Tetragonal BaV2PbO6 from first principles

This crystal was derived from BaTi2ZrO6 (P4/mmm; itself made from LaAlO3 by substitution) by replacing Zr by Sn, then replacing Ti by V, then replacing Sn by Pb.

The geometry is from r2SCAN (VASP, 520 eV cutoff) under symmetry constraints. Values from PBEsol (VASP) and the machine-learned potential SevenNet-l3i5 follow a separate relaxation.

Computing times, on virtual CPUs of a shared Intel Xeon server
Method | k-points | One run
r2SCAN (VASP) | 9×9×5 | not given
PBEsol (VASP) | 9×9×5 | not given
r2SCAN-L (VASP) | 9×9×5 | not given
HSE06 (VASP) | 5×5×3 | not given
SevenNet-l3i5 | n/a | 1.5 s on 1 CPU
PBEsol+DMFT (w2dynamics) | 10×10×6 | 8.8 min on 8 CPUs
One run is the wall time to compute the 10-atom cell from scratch, at fixed geometry with those k-points, plus any analysis of its bands, orbitals and charges, which differs between methods. DMFT's k-points and times are for primitive cells, which can have fewer atoms, and one run covers its bands and all the iterations of its loop.

A machine-learned potential finds that this structure, once disturbed, distorts and gains at least 14 meV per atom. r2SCAN tends to overstate a metal's moments. The density of states is a broadened average over interpolated bands, and can be 20% or more from the value at the Fermi level itself. Bulk BaV2PbO6 was computed with parallel spins. At its relaxed geometry under PBEsol, one antiparallel start ends within 15 meV per magnetic atom, so the true order is left open. That test may not hold for r2SCAN, which finds much larger moments.

{"space_group": "P4/mmm (No. 123)", "abc_angstrom": [3.905, 3.905, 7.83], "angles": [90, 90, 90], "sites": [["O", "4i", 0, 0.5, 0.2454], ["O", "1a", 0, 0, 0], ["O", "1b", 0, 0, 0.5], ["V", "2g", 0, 0, 0.2467], ["Pb", "1c", 0.5, 0.5, 0], ["Ba", "1d", 0.5, 0.5, 0.5]]}

Method | Formation energy (eV/atom) | Spin moment per atom (μB) | Volume per atom (Å³) | Density of states at E_F (states/eV per atom)
r2SCAN | −2.566 | 0.20 | 11.94 | 0.32
PBEsol | n/a | 0.07 | n/a | 0.34
SevenNet-l3i5 | n/a | n/a | 12.53 | n/a

It has no band gap in r2SCAN, and the states at the Fermi level are mainly V d. Dynamical mean-field theory (PBEsol+DMFT in w2dynamics; U = 5.8 eV and J = 0.64 eV on V d; a static U of 8 eV on O p) describes the paramagnet at 600 K. Such results depend on U and J, and some true Mott insulators stay metals. The paramagnet is a Fermi liquid. It has a mass enhancement of 1.7 and no large unscreened d moment.

At 0 K, SevenNet-l3i5 finds it unstable, with imaginary vibration at the zone centre (down to 150i cm⁻¹).